Monoclinic Sr2ScSbO6 from first principles

The starting structure is a calculated one from the Open Quantum Materials Database.

Method
The geometry is from HSE06 (our DFT code, 420 eV cutoff) under symmetry constraints. Single-point runs followed with G0W0@HSE06 (VASP) and the hybrid DD-RSH-CAM+SOC (our DFT code). Values from r2SCAN (our DFT code) follow a separate relaxation.

Computing times, on virtual CPUs of a shared AMD EPYC server
Method | k-points | One run
HSE06 (our DFT code) | 6×6×6 | 65 s on 4 CPUs
HSE06 (VASP) | 3×3×3 | not given
r2SCAN (our DFT code) | 6×6×6 | 49 s on 1 CPU
MS2 (VASP) | 6×6×6 | not given
TASK (VASP) | 6×6×6 | not given
DD-RSH-CAM+SOC (our DFT code) | 3×3×3 | 3.6 min on 2 CPUs
G0W0@HSE06 (VASP) | 2×2×2 | not given
evGW0@r2SCAN (VASP) | 2×2×2 | not given
G0W0+BSE (VASP) | 5×5×5 | not given
One run is the wall time to compute the 10-atom cell from scratch, at fixed geometry with those k-points, plus any analysis of its bands, orbitals and charges, which differs between methods. One run of DD-RSH-CAM+SOC (our DFT code) leaves out the run for its permittivity. Semilocal runs correct the energies, forces and stresses of HSE06 (VASP) for a coarse k-mesh, and a single run's time leaves them out. The time of a method with +BSE in its name includes its semilocal bands and screening, but not the run whose gap it borrows.

The G0W0@HSE06 gap is rough, as its basis and k-mesh aren't fully converged. DD-RSH-CAM is a range-separated dielectric-dependent hybrid on PBE, with full exact exchange at short range and a share 1/ε∞ at long range. Its range is here the published mean, and isn't fitted. By the cell's electronic permittivity in r2SCAN, 1/ε∞ is 25.7%.

Structure
The crystal is monoclinic (C2/m). Its primitive cell in POSCAR format:
Sr2ScSbO6
1.0
4.9098 -2.8392 0.0009
4.9098 2.8392 0.0009
-3.3058 0 4.6509
O Sc Sr Sb
6 1 2 1
Direct
0.2573 0.2573 0.1959
0.7427 0.7427 0.8041
0.7768 0.2886 0.2904
0.2232 0.7114 0.7096
0.7114 0.2232 0.7096
0.2886 0.7768 0.2904
0 0 0
0.2494 0.2494 0.7444
0.7506 0.7506 0.2556
0.5 0.5 0.5

Sc has 6 O at 2.08 to 2.09 Å; Sb has 6 O at 1.97 to 1.98 Å.

Properties
Band gap (eV): HSE06 gives 5.68, G0W0@HSE06 gives 6.78, r2SCAN gives 4.45, DD-RSH-CAM+SOC gives 7.50
Formation energy (eV/atom): HSE06 gives −2.784, r2SCAN gives −2.969
Volume per atom (Å³): HSE06 gives 12.97, r2SCAN gives 13.03
Harmonic-mean electron mass (m_e): r2SCAN gives 0.599

In HSE06 the gap is direct. The self-consistent evGW0@r2SCAN in the program VASP gives a band gap of 6.62 eV. Excitons were added by the Bethe-Salpeter equation (G0W0+BSE, in VASP), on r2SCAN bands moved rigidly to the gap of G0W0@HSE06. In tests, such excitons' binding energies lay 10 to 90% above those of published calculations. The ions are held still. In a polar crystal their screening weakens the real binding, at times severalfold if it is well under 1 eV. The equation's k-mesh and limited bands can put its refractive index 5% off, or 10% near the absorption edge. Too narrow a borrowed gap puts the excitons too low by as much, and an index too high. In G0W0+BSE, the lowest direct exciton's binding energy is 0.61 eV and the mean refractive index at 589 nm is 1.92. The binding energy counts from the smallest direct gap, and that exciton is dark or weak.

Experiment
A sample of this composition has been made, with a cell that fits P21/c (Faik et al., 2012).

Stability
At 0 K, PBEsol in the program VASP finds it unstable, with imaginary vibration at the zone centre (down to 53i cm⁻¹).